Relaxed structures: GeO2

In GeO2, every Ge atom was replaced by Sn or Pb. Each began in the structure of GeO2, and the atoms and the lattice relaxed within its symmetry.

PbO2 (C2/m), relaxed in r2SCAN:
{"group": "C2/m", "cell": {"a": 15.584, "b": 3.396, "c": 5.018, "beta": 95.14}, "sites": [["O", "4i", 0.0697, 0.5, 0.8506], ["O", "4i", 0.0904, 0, 0.3505], ["O", "4i", 0.2334, 0, 0.7183], ["Pb", "2a", 0, 0, 0], ["Pb", "4i", 0.1587, 0.5, 0.5452]]}
